Relaxed structures: Ta2VN3

In Ta2VN3, one N atom in 12 (next to 6 Ta) was replaced by C, O or F. All runs used one cell of 24 atoms, in which the atoms and the lattice relaxed.

Ta2VN3 (P-6m2), relaxed in r2SCAN (VASP):
{"group": "P-6m2", "cell": {"a": 2.889, "c": 8.414}, "sites": [["N", "1f", "2/3", "1/3", 0.5], ["N", "2i", "2/3", "1/3", 0.1554], ["Ta", "2g", 0, 0, 0.3269], ["V", "1a", 0, 0, 0]]}

C substituting for N (next to 6 Ta) in Ta2VN3 (P-6m2), 1 in 12, relaxed in r2SCAN (VASP):
{"group": "P-6m2", "cell": {"a": 5.794, "c": 8.407}, "sites": [["C", "1b", 0, 0, 0.5], ["N", "2g", 0, 0, 0.1548], ["N", "3k", 0.0001, 0.5, 0.5], ["N", "6n", 0.5009, 0.0017, 0.1545], ["Ta", "2i", "2/3", "1/3", 0.327], ["Ta", "6n", 0.1662, 0.3325, 0.3277], ["V", "1e", "2/3", "1/3", 0], ["V", "3j", 0.1666, 0.3332, 0]]}

C substituting for N (next to 6 Ta) in Ta2VN3 (P-6m2), 1 in 12, relaxed in PBEsol (VASP):
{"group": "P-6m2", "cell": {"a": 5.761, "c": 8.36}, "sites": [["C", "1b", 0, 0, 0.5], ["N", "2g", 0, 0, 0.1545], ["N", "3k", 0.5001, 0.0002, 0.5], ["N", "6n", 0.5009, 0.0017, 0.1541], ["Ta", "2i", "2/3", "1/3", 0.3269], ["Ta", "6n", 0.1664, 0.3328, 0.3274], ["V", "1e", "2/3", "1/3", 0], ["V", "3j", 0.1666, 0.3332, 0]]}

O substituting for N (next to 6 Ta) in Ta2VN3 (P-6m2), 1 in 12, relaxed in r2SCAN (VASP):
{"group": "P-6m2", "cell": {"a": 5.778, "c": 8.432}, "sites": [["N", "2g", 0, 0, 0.1569], ["N", "3k", 0.0009, 0.5005, 0.5], ["N", "6n", 0.0007, 0.5004, 0.1567], ["O", "1b", 0, 0, 0.5], ["Ta", "2i", "2/3", "1/3", 0.3269], ["Ta", "6n", 0.1682, 0.3363, 0.3245], ["V", "1e", "2/3", "1/3", 0], ["V", "3j", 0.1663, 0.3327, 0]]}

O substituting for N (next to 6 Ta) in Ta2VN3 (P-6m2), 1 in 12, relaxed in PBEsol (VASP):
{"group": "P-6m2", "cell": {"a": 5.746, "c": 8.381}, "sites": [["N", "2g", 0, 0, 0.156], ["N", "3k", 0.0009, 0.5004, 0.5], ["N", "6n", 0.0007, 0.5004, 0.1559], ["O", "1b", 0, 0, 0.5], ["Ta", "2i", "2/3", "1/3", 0.3268], ["Ta", "6n", 0.168, 0.3361, 0.3246], ["V", "1e", "2/3", "1/3", 0], ["V", "3j", 0.1664, 0.3328, 0]]}

F substituting for N (next to 6 Ta) in Ta2VN3 (P-6m2), 1 in 12, relaxed in r2SCAN (VASP):
{"group": "P-6m2", "cell": {"a": 5.788, "c": 8.505}, "sites": [["F", "1b", 0, 0, 0.5], ["N", "2g", 0, 0, 0.1566], ["N", "3k", 0.0032, 0.5016, 0.5], ["N", "6n", 0.0007, 0.5004, 0.1557], ["Ta", "2i", "2/3", "1/3", 0.3272], ["Ta", "6n", 0.1707, 0.3414, 0.32], ["V", "1e", "2/3", "1/3", 0], ["V", "3j", 0.1651, 0.3302, 0]]}

F substituting for N (next to 6 Ta) in Ta2VN3 (P-6m2), 1 in 12, relaxed in PBEsol (VASP):
{"group": "P-6m2", "cell": {"a": 5.753, "c": 8.461}, "sites": [["F", "1b", 0, 0, 0.5], ["N", "2g", 0, 0, 0.1554], ["N", "3k", 0.0032, 0.5016, 0.5], ["N", "6n", 0.0005, 0.5003, 0.1545], ["Ta", "2i", "2/3", "1/3", 0.327], ["Ta", "6n", 0.1704, 0.3408, 0.3201], ["V", "1e", "2/3", "1/3", 0], ["V", "3j", 0.1653, 0.3306, 0]]}
